Relaxed structures: RhBiS2

The amount of Mn in RhBiS2 was varied, by putting it in place of one Rh atom in cells of 28 and 16 atoms. In each cell the atoms and the lattice relaxed.

RhBiS2 (R-3m), relaxed in HSE06:
{"group": "R-3m", "cell": {"a": 3.526, "c": 23.986}, "sites": [["Bi", "3a", 0, 0, 0], ["Rh", "3b", 0, 0, 0.5], ["S", "6c", 0, 0, 0.1172]]}

RhBiS2 (R-3m), relaxed in HISS:
{"group": "R-3m", "cell": {"a": 3.516, "c": 23.94}, "sites": [["Bi", "3a", 0, 0, 0], ["Rh", "3b", 0, 0, 0.5], ["S", "6c", 0, 0, 0.1169]]}

Mn substituting for Rh in RhBiS2 (R-3m), 14.3% Mn, spin-polarized, relaxed in r2SCAN:
{"group": "R-3", "cell": {"a": 9.349, "c": 24.288}, "sites": [["Bi", "3b", 0, 0, 0.5], ["Bi", "18f", 0.0475, 0.2395, 0.1674], ["Mn", "3a", 0, 0, 0], ["Rh", "18f", 0.0482, 0.2384, 0.6666], ["S", "6c", 0, 0, 0.3826], ["S", "18f", 0.0478, 0.2407, 0.0514], ["S", "18f", 0.0484, 0.2381, 0.2841]]}

Mn substituting for Rh in RhBiS2 (R-3m), 14.3% Mn, spin-polarized, relaxed in PBEsol:
{"group": "R-3", "cell": {"a": 9.258, "c": 24.044}, "sites": [["Bi", "3a", 0, 0, 0], ["Bi", "18f", 0.0478, 0.8099, 0.668], ["Mn", "3b", 0, 0, 0.5], ["Rh", "18f", 0.0495, 0.8095, 0.1668], ["S", "6c", 0, 0, 0.1179], ["S", "18f", 0.0467, 0.813, 0.5499], ["S", "18f", 0.0487, 0.8102, 0.7844]]}

Mn substituting for Rh in RhBiS2 (R-3m), 14.3% Mn, spin-polarized, relaxed in HSE06:
{"group": "R-3", "cell": {"a": 9.352, "c": 24.076}, "sites": [["Bi", "3b", 0, 0, 0.5], ["Bi", "18f", 0.0462, 0.2419, 0.1655], ["Mn", "3a", 0, 0, 0], ["Rh", "18f", 0.0466, 0.2363, 0.6664], ["S", "6c", 0, 0, 0.3828], ["S", "18f", 0.0481, 0.2377, 0.2844], ["S", "18f", 0.049, 0.2491, 0.0524]]}

Mn substituting for Rh in RhBiS2 (R-3m), 14.3% Mn, spin-polarized, relaxed in HISS (doubtful):
{"group": "R-3", "cell": {"a": 9.343, "c": 24.018}, "sites": [["Bi", "3a", 0, 0, 0], ["Bi", "18f", 0.0462, 0.8024, 0.6648], ["Mn", "3b", 0, 0, 0.5], ["Rh", "18f", 0.0459, 0.8103, 0.1664], ["S", "6c", 0, 0, 0.1168], ["S", "18f", 0.0478, 0.8104, 0.7841], ["S", "18f", 0.0493, 0.7977, 0.553]]}

Mn substituting for Rh in RhBiS2 (R-3m), 25% Mn, spin-polarized, relaxed in r2SCAN:
{"group": "R-3m", "cell": {"a": 7.055, "c": 24.373}, "sites": [["Bi", "3b", 0, 0, 0.5], ["Bi", "9d", 0, 0.5, 0.5], ["Mn", "3a", 0, 0, 0], ["Rh", "9e", 0, 0.5, 0], ["S", "6c", 0, 0, 0.383], ["S", "18h", 0.005, 0.5025, 0.3843]]}

Mn substituting for Rh in RhBiS2 (R-3m), 25% Mn, spin-polarized, relaxed in PBEsol:
{"group": "R-3m", "cell": {"a": 6.973, "c": 24.036}, "sites": [["Bi", "3b", 0, 0, 0.5], ["Bi", "9d", 0, 0.5, 0.5], ["Mn", "3a", 0, 0, 0], ["Rh", "9e", 0, 0.5, 0], ["S", "6c", 0, 0, 0.383], ["S", "18h", 0.0053, 0.5026, 0.6173]]}

Mn substituting for Rh in RhBiS2 (R-3m), 25% Mn, spin-polarized, relaxed in HSE06:
{"group": "R-3m", "cell": {"a": 7.056, "c": 24.187}, "sites": [["Bi", "3b", 0, 0, 0.5], ["Bi", "9d", 0, 0.5, 0.5], ["Mn", "3a", 0, 0, 0], ["Rh", "9e", 0, 0.5, 0], ["S", "6c", 0, 0, 0.3827], ["S", "18h", 0.01, 0.505, 0.3846]]}

Mn substituting for Rh in RhBiS2 (R-3m), 25% Mn, spin-polarized, relaxed in HISS:
{"group": "R-3m", "cell": {"a": 7.057, "c": 24.066}, "sites": [["Bi", "3b", 0, 0, 0.5], ["Bi", "9d", 0, 0.5, 0.5], ["Mn", "3a", 0, 0, 0], ["Rh", "9e", 0, 0.5, 0], ["S", "6c", 0, 0, 0.3829], ["S", "18h", 0.0123, 0.5062, 0.3852]]}
